Relaxed structures: SnSiC2

A uniaxial stress strained SnSiC2 along [100]. Positive strain is tensile. Indices refer to the conventional cell of the ordered crystal (P-4m2). The atoms and the rest of the lattice relaxed, so that the only stress is the imposed one.

SnSiC2 (P-4m2), -1.6% uniaxial strain along [100], relaxed in PBE (GPAW):
{"group": "Pmm2", "cell": {"a": 3.275, "b": 3.326, "c": 4.791}, "sites": [["C", "1b", 0, 0.5, 0.2882], ["C", "1c", 0.5, 0, 0.71], ["Si", "1d", 0.5, 0.5, 0.5005], ["Sn", "1a", 0, 0, 0.0013]]}

SnSiC2 (P-4m2), -0.8% uniaxial strain along [100], relaxed in PBE (GPAW):
{"group": "Pmm2", "cell": {"a": 3.301, "b": 3.327, "c": 4.776}, "sites": [["C", "1b", 0, 0.5, 0.2888], ["C", "1c", 0.5, 0, 0.7104], ["Si", "1d", 0.5, 0.5, 0.5002], ["Sn", "1a", 0, 0, 0.0006]]}

SnSiC2 (P-4m2), +0.8% uniaxial strain along [100], relaxed in PBE (GPAW):
{"group": "Pmm2", "cell": {"a": 3.329, "b": 3.354, "c": 4.744}, "sites": [["C", "1b", 0, 0.5, 0.2889], ["C", "1c", 0.5, 0, 0.7102], ["Si", "1d", 0.5, 0.5, 0.5002], ["Sn", "1a", 0, 0, 0.0006]]}

SnSiC2 (P-4m2), +1.6% uniaxial strain along [100], relaxed in PBE (GPAW):
{"group": "Pmm2", "cell": {"a": 3.33, "b": 3.381, "c": 4.728}, "sites": [["C", "1b", 0, 0.5, 0.2886], ["C", "1c", 0.5, 0, 0.7097], ["Si", "1d", 0.5, 0.5, 0.5004], ["Sn", "1a", 0, 0, 0.0012]]}

SnSiC2 (P-4m2), +1.6% uniaxial strain along [100], other dimensions held, relaxed in PBE (GPAW):
{"group": "Pmm2", "cell": {"a": 3.328, "b": 3.381, "c": 4.76}, "sites": [["C", "1b", 0, 0.5, 0.2884], ["C", "1c", 0.5, 0, 0.7099], ["Si", "1d", 0.5, 0.5, 0.5004], ["Sn", "1a", 0, 0, 0.0013]]}
